Relaxed structures: GaAl2PSb2

Biaxial strain was applied to GaAl2PSb2 in the (0001) plane. Positive strain is tensile. Indices refer to the conventional cell of the ordered crystal (P3m1). The atoms and the rest of the lattice relaxed, so that the only stress is the imposed one.

GaAl2PSb2 (P3m1), relaxed in r2SCAN (VASP):
{"group": "P3m1", "cell": {"a": 4.209, "c": 10.316}, "sites": [["Al", "1a", 0, 0, 0.9796], ["Al", "1c", "2/3", "1/3", 0.3331], ["Ga", "1b", "1/3", "2/3", 0.6845], ["P", "1a", 0, 0, 0.7506], ["Sb", "1b", "1/3", "2/3", 0.4272], ["Sb", "1c", "2/3", "1/3", 0.0751]]}

GaAl2PSb2 (P3m1), relaxed in PBEsol (VASP):
{"group": "P3m1", "cell": {"a": 4.197, "c": 10.3}, "sites": [["Al", "1a", 0, 0, 0.9787], ["Al", "1c", "2/3", "1/3", 0.333], ["Ga", "1b", "1/3", "2/3", 0.6854], ["P", "1a", 0, 0, 0.7493], ["Sb", "1b", "1/3", "2/3", 0.4283], ["Sb", "1c", "2/3", "1/3", 0.0753]]}

GaAl2PSb2 (P3m1), relaxed in MS-B86bl (VASP):
{"group": "P3m1", "cell": {"a": 4.239, "c": 10.376}, "sites": [["Al", "1a", 0, 0, 0.9792], ["Al", "1c", "2/3", "1/3", 0.3325], ["Ga", "1b", "1/3", "2/3", 0.6861], ["P", "1a", 0, 0, 0.7508], ["Sb", "1b", "1/3", "2/3", 0.4274], ["Sb", "1c", "2/3", "1/3", 0.0741]]}

GaAl2PSb2 (P3m1), +1.2% biaxial strain in the (0001) plane, relaxed in r2SCAN (VASP):
{"group": "P3m1", "cell": {"a": 4.26, "c": 10.256}, "sites": [["Al", "1a", 0, 0, 0.9807], ["Al", "1c", "2/3", "1/3", 0.334], ["Ga", "1b", "1/3", "2/3", 0.6848], ["P", "1a", 0, 0, 0.7504], ["Sb", "1b", "1/3", "2/3", 0.4259], ["Sb", "1c", "2/3", "1/3", 0.0742]]}

GaAl2PSb2 (P3m1), +1.2% biaxial strain in the (0001) plane, relaxed in PBEsol (VASP):
{"group": "P3m1", "cell": {"a": 4.247, "c": 10.233}, "sites": [["Al", "1a", 0, 0, 0.98], ["Al", "1c", "2/3", "1/3", 0.334], ["Ga", "1b", "1/3", "2/3", 0.6858], ["P", "1a", 0, 0, 0.7491], ["Sb", "1b", "1/3", "2/3", 0.4268], ["Sb", "1c", "2/3", "1/3", 0.0742]]}

GaAl2PSb2 (P3m1), +1.2% biaxial strain in the (0001) plane, relaxed in MS-B86bl (VASP):
{"group": "P3m1", "cell": {"a": 4.285, "c": 10.316}, "sites": [["Al", "1a", 0, 0, 0.9802], ["Al", "1c", "2/3", "1/3", 0.3334], ["Ga", "1b", "1/3", "2/3", 0.6866], ["P", "1a", 0, 0, 0.7505], ["Sb", "1b", "1/3", "2/3", 0.4262], ["Sb", "1c", "2/3", "1/3", 0.0732]]}

GaAl2PSb2 (P3m1), +2.4% biaxial strain in the (0001) plane, relaxed in r2SCAN (VASP):
{"group": "P3m1", "cell": {"a": 4.311, "c": 10.198}, "sites": [["Al", "1a", 0, 0, 0.9818], ["Al", "1c", "2/3", "1/3", 0.3349], ["Ga", "1b", "1/3", "2/3", 0.6852], ["P", "1a", 0, 0, 0.7502], ["Sb", "1b", "1/3", "2/3", 0.4246], ["Sb", "1c", "2/3", "1/3", 0.0733]]}

GaAl2PSb2 (P3m1), +2.4% biaxial strain in the (0001) plane, relaxed in PBEsol (VASP):
{"group": "P3m1", "cell": {"a": 4.297, "c": 10.17}, "sites": [["Al", "1a", 0, 0, 0.9811], ["Al", "1c", "2/3", "1/3", 0.335], ["Ga", "1b", "1/3", "2/3", 0.6863], ["P", "1a", 0, 0, 0.7488], ["Sb", "1b", "1/3", "2/3", 0.4255], ["Sb", "1c", "2/3", "1/3", 0.0732]]}

GaAl2PSb2 (P3m1), +2.4% biaxial strain in the (0001) plane, relaxed in MS-B86bl (VASP):
{"group": "P3m1", "cell": {"a": 4.336, "c": 10.266}, "sites": [["Al", "1a", 0, 0, 0.9813], ["Al", "1c", "2/3", "1/3", 0.3344], ["Ga", "1b", "1/3", "2/3", 0.6864], ["P", "1a", 0, 0, 0.7503], ["Sb", "1b", "1/3", "2/3", 0.425], ["Sb", "1c", "2/3", "1/3", 0.0726]]}

GaAl2PSb2 (P3m1), +3.6% biaxial strain in the (0001) plane, relaxed in r2SCAN (VASP):
{"group": "P3m1", "cell": {"a": 4.361, "c": 10.137}, "sites": [["Al", "1a", 0, 0, 0.983], ["Al", "1c", "2/3", "1/3", 0.3358], ["Ga", "1b", "1/3", "2/3", 0.6855], ["P", "1a", 0, 0, 0.75], ["Sb", "1b", "1/3", "2/3", 0.4233], ["Sb", "1c", "2/3", "1/3", 0.0723]]}

GaAl2PSb2 (P3m1), +3.6% biaxial strain in the (0001) plane, relaxed in PBEsol (VASP):
{"group": "P3m1", "cell": {"a": 4.348, "c": 10.102}, "sites": [["Al", "1a", 0, 0, 0.9823], ["Al", "1c", "2/3", "1/3", 0.336], ["Ga", "1b", "1/3", "2/3", 0.6868], ["P", "1a", 0, 0, 0.7485], ["Sb", "1b", "1/3", "2/3", 0.4242], ["Sb", "1c", "2/3", "1/3", 0.0722]]}

GaAl2PSb2 (P3m1), +3.6% biaxial strain in the (0001) plane, relaxed in MS-B86bl (VASP):
{"group": "P3m1", "cell": {"a": 4.387, "c": 10.211}, "sites": [["Al", "1a", 0, 0, 0.9824], ["Al", "1c", "2/3", "1/3", 0.3354], ["Ga", "1b", "1/3", "2/3", 0.6867], ["P", "1a", 0, 0, 0.75], ["Sb", "1b", "1/3", "2/3", 0.4237], ["Sb", "1c", "2/3", "1/3", 0.0718]]}

GaAl2PSb2 (P3m1), +3.6% biaxial strain in the (0001) plane, other dimensions held, relaxed in r2SCAN (VASP):
{"group": "P3m1", "cell": {"a": 4.361, "c": 10.315}, "sites": [["Al", "1a", 0, 0, 0.982], ["Al", "1c", "2/3", "1/3", 0.3347], ["Ga", "1b", "1/3", "2/3", 0.6847], ["P", "1a", 0, 0, 0.7513], ["Sb", "1b", "1/3", "2/3", 0.4242], ["Sb", "1c", "2/3", "1/3", 0.0731]]}

GaAl2PSb2 (P3m1), +3.6% biaxial strain in the (0001) plane, other dimensions held, relaxed in PBEsol (VASP):
{"group": "P3m1", "cell": {"a": 4.348, "c": 10.3}, "sites": [["Al", "1a", 0, 0, 0.9813], ["Al", "1c", "2/3", "1/3", 0.3348], ["Ga", "1b", "1/3", "2/3", 0.6857], ["P", "1a", 0, 0, 0.75], ["Sb", "1b", "1/3", "2/3", 0.4251], ["Sb", "1c", "2/3", "1/3", 0.0732]]}

GaAl2PSb2 (P3m1), +3.6% biaxial strain in the (0001) plane, other dimensions held, relaxed in MS-B86bl (VASP):
{"group": "P3m1", "cell": {"a": 4.387, "c": 10.381}, "sites": [["Al", "1a", 0, 0, 0.9815], ["Al", "1c", "2/3", "1/3", 0.3343], ["Ga", "1b", "1/3", "2/3", 0.686], ["P", "1a", 0, 0, 0.7513], ["Sb", "1b", "1/3", "2/3", 0.4244], ["Sb", "1c", "2/3", "1/3", 0.0725]]}
